Relaxed structures: Pt5Ni3

The amount of Cu in Pt5Ni3 was varied, by putting it in place of one Ni atom (site 2 of 2) in cells of 32 and 16 atoms. In each cell the atoms and the lattice relaxed.

Pt5Ni3 (P4/mmm), spin-polarized, relaxed in r2SCAN (doubtful):
{"group": "P4/mmm", "cell": {"a": 2.733, "c": 14.662}, "sites": [["Ni", "1a", 0, 0, 0], ["Ni", "2h", 0.5, 0.5, 0.3791], ["Pt", "1b", 0, 0, 0.5], ["Pt", "2g", 0, 0, 0.2606], ["Pt", "2h", 0.5, 0.5, 0.1187]]}

Cu substituting for Ni (site 2 of 2) in Pt5Ni3 (P4/mmm), 8.33% Cu, spin-polarized, relaxed in PBEsol:
{"group": "I4mm", "cell": {"a": 5.406, "c": 29.396}, "sites": [["Cu", "2a", 0, 0, 0.4398], ["Ni", "2a", 0, 0, 0.0607], ["Ni", "2a", 0, 0, 0.5601], ["Ni", "2a", 0, 0, 0.9399], ["Ni", "4b", 0, 0.5, 0.0603], ["Ni", "4b", 0, 0.5, 0.4398], ["Ni", "8c", 0.2496, 0.2496, 0.2499], ["Pt", "2a", 0, 0, 0.1903], ["Pt", "2a", 0, 0, 0.31], ["Pt", "2a", 0, 0, 0.6901], ["Pt", "2a", 0, 0, 0.809], ["Pt", "4b", 0, 0.5, 0.1902], ["Pt", "4b", 0, 0.5, 0.3097], ["Pt", "8c", 0.2492, 0.2492, 0.8795], ["Pt", "8c", 0.2493, 0.2493, 0.0004], ["Pt", "8c", 0.2499, 0.2499, 0.6202]]}

Cu substituting for Ni (site 2 of 2) in Pt5Ni3 (P4/mmm), 8.33% Cu, spin-polarized, relaxed in r2SCAN (doubtful):
{"group": "I4mm", "cell": {"a": 5.447, "c": 29.591}, "sites": [["Cu", "2a", 0, 0, 0.4402], ["Ni", "2a", 0, 0, 0.0607], ["Ni", "2a", 0, 0, 0.56], ["Ni", "2a", 0, 0, 0.9396], ["Ni", "4b", 0, 0.5, 0.0603], ["Ni", "4b", 0, 0.5, 0.4397], ["Ni", "8c", 0.2499, 0.2499, 0.25], ["Pt", "2a", 0, 0, 0.1911], ["Pt", "2a", 0, 0, 0.311], ["Pt", "2a", 0, 0, 0.6891], ["Pt", "2a", 0, 0, 0.8085], ["Pt", "4b", 0, 0.5, 0.1902], ["Pt", "4b", 0, 0.5, 0.3096], ["Pt", "8c", 0.2491, 0.2491, 0.0004], ["Pt", "8c", 0.2492, 0.2492, 0.8801], ["Pt", "8c", 0.2497, 0.2497, 0.1195]]}

Cu substituting for Ni (site 2 of 2) in Pt5Ni3 (P4/mmm), 16.7% Cu, spin-polarized, relaxed in PBEsol:
16
Lattice="-2.7143 2.7143 0 -2.7143 -2.7143 0 2.7143 0 14.599" pbc="T T T"
Pt -1.357 -1.357 1.729
Pt -1.357 1.357 1.737
Pt -2.714 0 3.773
Pt 0 0 3.773
Cu -1.357 -1.357 5.542
Ni -1.357 1.357 5.539
Pt -2.714 0 7.32
Pt 0 0 7.32
Ni -1.357 -1.357 9.071
Ni -1.357 1.357 9.066
Pt -2.714 0 10.807
Pt 0 0 10.807
Pt -1.357 -1.357 12.853
Pt -1.357 1.357 12.861
Ni -2.714 0 14.596
Ni 0 0 14.596

Cu substituting for Ni (site 2 of 2) in Pt5Ni3 (P4/mmm), 16.7% Cu, spin-polarized, relaxed in r2SCAN (doubtful):
16
Lattice="-2.736 2.736 0 -2.736 -2.736 0 2.736 0 14.6688" pbc="T T T"
Ni -2.736 0 -0.001
Ni 0 0 -0.001
Pt -1.368 -1.368 1.735
Pt -1.368 1.368 1.729
Pt -2.736 0 3.801
Pt 0 0 3.801
Cu -1.368 -1.368 5.572
Ni -1.368 1.368 5.558
Pt -2.736 0 7.357
Pt 0 0 7.357
Ni -1.368 -1.368 9.108
Ni -1.368 1.368 9.115
Pt -2.736 0 10.846
Pt 0 0 10.846
Pt -1.368 -1.368 12.933
Pt -1.368 1.368 12.926
